Relaxed structures: AuAlSe2

Biaxial strain was applied to a sheet of AuAlSe2 in its plane. Positive strain is tensile. Only the atoms relaxed in the strained cells.

A sheet of AuAlSe2, relaxed in PBE (GPAW):
4
Lattice="3.9183 0 0 0 4.5066 0 0 0 16.2455" pbc="T T F"
Se 1.959 1.166 6.479
Al 0 1.067 7.975
Au 1.959 2.793 8.471
Se 0 3.987 9.745

A sheet of AuAlSe2, +0.75% biaxial strain in its plane, relaxed in PBE (GPAW):
4
Lattice="3.9477 0 0 0 4.5406 0 0 0 16.2455" pbc="T T F"
Se 1.974 1.178 6.49
Al 0 1.085 7.977
Au 1.974 2.808 8.477
Se 0 4.009 9.725

A sheet of AuAlSe2, +1.5% biaxial strain in its plane, relaxed in PBE (GPAW):
4
Lattice="3.9771 0 0 0 4.5744 0 0 0 16.2455" pbc="T T F"
Se 1.989 1.191 6.502
Al 0 1.102 7.979
Au 1.989 2.824 8.483
Se 0 4.032 9.706

A sheet of AuAlSe2, +3% biaxial strain in its plane, relaxed in PBE (GPAW):
4
Lattice="4.0359 0 0 0 4.642 0 0 0 16.2455" pbc="T T F"
Se 2.018 1.216 6.526
Al 0 1.133 7.983
Au 2.018 2.858 8.493
Se 0 4.077 9.668
